Relaxed structures: NbC

The crystal structure of NbC was changed from rocksalt to zinc blende, WC type or P63/mmc. The composition was held, and the atoms and the lattice relaxed within each structure's symmetry.

NbC (Fm-3m), relaxed in r2SCAN (our DFT code):
{"group": "Fm-3m", "cell": {"a": 4.482}, "sites": [["C", "4b", 0, 0, 0.5], ["Nb", "4a", 0, 0, 0]]}

NbC (Fm-3m), relaxed in OFR2 (VASP):
{"group": "Fm-3m", "cell": {"a": 4.47}, "sites": [["C", "4b", 0, 0, 0.5], ["Nb", "4a", 0, 0, 0]]}

NbC (Fm-3m), relaxed in HSE06 (our DFT code):
{"group": "Fm-3m", "cell": {"a": 4.453}, "sites": [["C", "4b", 0, 0, 0.5], ["Nb", "4a", 0, 0, 0]]}

NbC (Fm-3m), relaxed in HISS (our DFT code):
{"group": "Fm-3m", "cell": {"a": 4.44}, "sites": [["C", "4b", 0, 0, 0.5], ["Nb", "4a", 0, 0, 0]]}

NbC (F-43m), relaxed in r2SCAN (our DFT code):
{"group": "F-43m", "cell": {"a": 4.832}, "sites": [["C", "4d", 0.25, 0.25, 0.75], ["Nb", "4a", 0, 0, 0]]}

NbC (F-43m), relaxed in OFR2 (VASP):
{"group": "F-43m", "cell": {"a": 4.818}, "sites": [["C", "4d", 0.25, 0.25, 0.75], ["Nb", "4a", 0, 0, 0]]}

NbC (F-43m), relaxed in HSE06 (our DFT code):
{"group": "F-43m", "cell": {"a": 4.806}, "sites": [["C", "4d", 0.25, 0.25, 0.75], ["Nb", "4a", 0, 0, 0]]}

NbC (F-43m), relaxed in HISS (our DFT code):
{"group": "F-43m", "cell": {"a": 4.793}, "sites": [["C", "4d", 0.25, 0.25, 0.75], ["Nb", "4a", 0, 0, 0]]}

NbC (P-6m2), relaxed in HISS (our DFT code):
{"group": "P-6m2", "cell": {"a": 3.04, "c": 2.828}, "sites": [["C", "1d", "1/3", "2/3", 0.5], ["Nb", "1a", 0, 0, 0]]}

NbC (P63/mmc), relaxed in r2SCAN (our DFT code):
{"group": "P6_3/mmc", "cell": {"a": 3.151, "c": 15.674}, "sites": [["C", "2a", 0, 0, 0], ["C", "4f", "1/3", "2/3", 0.6646], ["Nb", "2b", 0, 0, 0.25], ["Nb", "4f", "1/3", "2/3", 0.0836]]}

NbC (P63/mmc), relaxed in PBEsol (our DFT code):
{"group": "P6_3/mmc", "cell": {"a": 3.131, "c": 15.547}, "sites": [["C", "2a", 0, 0, 0], ["C", "4f", "1/3", "2/3", 0.6651], ["Nb", "2b", 0, 0, 0.25], ["Nb", "4f", "1/3", "2/3", 0.0836]]}

NbC (P63/mmc), relaxed in OFR2 (VASP):
{"group": "P6_3/mmc", "cell": {"a": 3.143, "c": 15.633}, "sites": [["C", "2a", 0, 0, 0], ["C", "4f", "1/3", "2/3", 0.6647], ["Nb", "2b", 0, 0, 0.25], ["Nb", "4f", "1/3", "2/3", 0.0836]]}

NbC (P63/mmc), relaxed in HSE06 (our DFT code):
{"group": "P6_3/mmc", "cell": {"a": 3.131, "c": 15.569}, "sites": [["C", "2a", 0, 0, 0], ["C", "4f", "1/3", "2/3", 0.6647], ["Nb", "2b", 0, 0, 0.25], ["Nb", "4f", "1/3", "2/3", 0.0837]]}

NbC (P63/mmc), relaxed in HISS (our DFT code):
{"group": "P6_3/mmc", "cell": {"a": 3.121, "c": 15.544}, "sites": [["C", "2a", 0, 0, 0], ["C", "4f", "1/3", "2/3", 0.6645], ["Nb", "2b", 0, 0, 0.25], ["Nb", "4f", "1/3", "2/3", 0.0837]]}
